Relaxed structures: WTi2SiC4

In WTi2SiC4, every W atom was replaced by V, Cr or Ta. Each began in the structure of WTi2SiC4, and the atoms and the lattice relaxed within its symmetry.

WTi2SiC4 (P3m1), relaxed in PBEsol (GPAW):
{"group": "P3m1", "cell": {"a": 3.231, "c": 10.784}, "sites": [["C", "1a", 0, 0, 0.7614], ["C", "1b", "1/3", "2/3", 0.5051], ["C", "1b", "1/3", "2/3", 0.9881], ["C", "1c", "2/3", "1/3", 0.2481], ["Si", "1a", 0, 0, 0.9336], ["Ti", "1b", "1/3", "2/3", 0.6943], ["Ti", "1c", "2/3", "1/3", 0.4401], ["W", "1b", "1/3", "2/3", 0.1813]]}

VTi2SiC4 (P3m1), relaxed in PBEsol (GPAW):
{"group": "P3m1", "cell": {"a": 3.233, "c": 10.426}, "sites": [["C", "1a", 0, 0, 0.7635], ["C", "1b", "1/3", "2/3", 0.4986], ["C", "1b", "1/3", "2/3", 0.9953], ["C", "1c", "2/3", "1/3", 0.2356], ["Si", "1a", 0, 0, 0.9425], ["Ti", "1b", "1/3", "2/3", 0.6946], ["Ti", "1c", "2/3", "1/3", 0.4348], ["V", "1b", "1/3", "2/3", 0.1871]]}

CrTi2SiC4 (P3m1), spin-polarized, relaxed in PBEsol (GPAW):
{"group": "P3m1", "cell": {"a": 3.235, "c": 10.274}, "sites": [["C", "1a", 0, 0, 0.7633], ["C", "1b", "1/3", "2/3", 0.4955], ["C", "1b", "1/3", "2/3", 0.9972], ["C", "1c", "2/3", "1/3", 0.2309], ["Cr", "1b", "1/3", "2/3", 0.1917], ["Si", "1a", 0, 0, 0.9461], ["Ti", "1b", "1/3", "2/3", 0.6954], ["Ti", "1c", "2/3", "1/3", 0.4319]]}

TaTi2SiC4 (P3m1), relaxed in PBEsol (GPAW):
{"group": "P3m1", "cell": {"a": 3.304, "c": 10.576}, "sites": [["C", "1a", 0, 0, 0.7563], ["C", "1b", "1/3", "2/3", 0.502], ["C", "1b", "1/3", "2/3", 0.9835], ["C", "1c", "2/3", "1/3", 0.2499], ["Si", "1a", 0, 0, 0.9325], ["Ta", "1b", "1/3", "2/3", 0.1862], ["Ti", "1b", "1/3", "2/3", 0.6962], ["Ti", "1c", "2/3", "1/3", 0.4453]]}

CrTi2SiC4 (P3m1), held on the lattice of WTi2SiC4, spin-polarized, relaxed in r2SCAN (VASP):
{"group": "P3m1", "cell": {"a": 3.244, "c": 10.852}, "sites": [["C", "1a", 0, 0, 0.7655], ["C", "1b", "1/3", "2/3", 0.5007], ["C", "1b", "1/3", "2/3", 0.9929], ["C", "1c", "2/3", "1/3", 0.2377], ["Cr", "1b", "1/3", "2/3", 0.184], ["Si", "1a", 0, 0, 0.9417], ["Ti", "1b", "1/3", "2/3", 0.6961], ["Ti", "1c", "2/3", "1/3", 0.4334]]}

CrTi2SiC4 (P3m1), held on the lattice of WTi2SiC4, spin-polarized, relaxed in PBEsol (GPAW):
{"group": "P3m1", "cell": {"a": 3.232, "c": 10.783}, "sites": [["C", "1a", 0, 0, 0.766], ["C", "1b", "1/3", "2/3", 0.4992], ["C", "1b", "1/3", "2/3", 0.9967], ["C", "1c", "2/3", "1/3", 0.2336], ["Cr", "1b", "1/3", "2/3", 0.1865], ["Si", "1a", 0, 0, 0.9442], ["Ti", "1b", "1/3", "2/3", 0.6946], ["Ti", "1c", "2/3", "1/3", 0.4312]]}
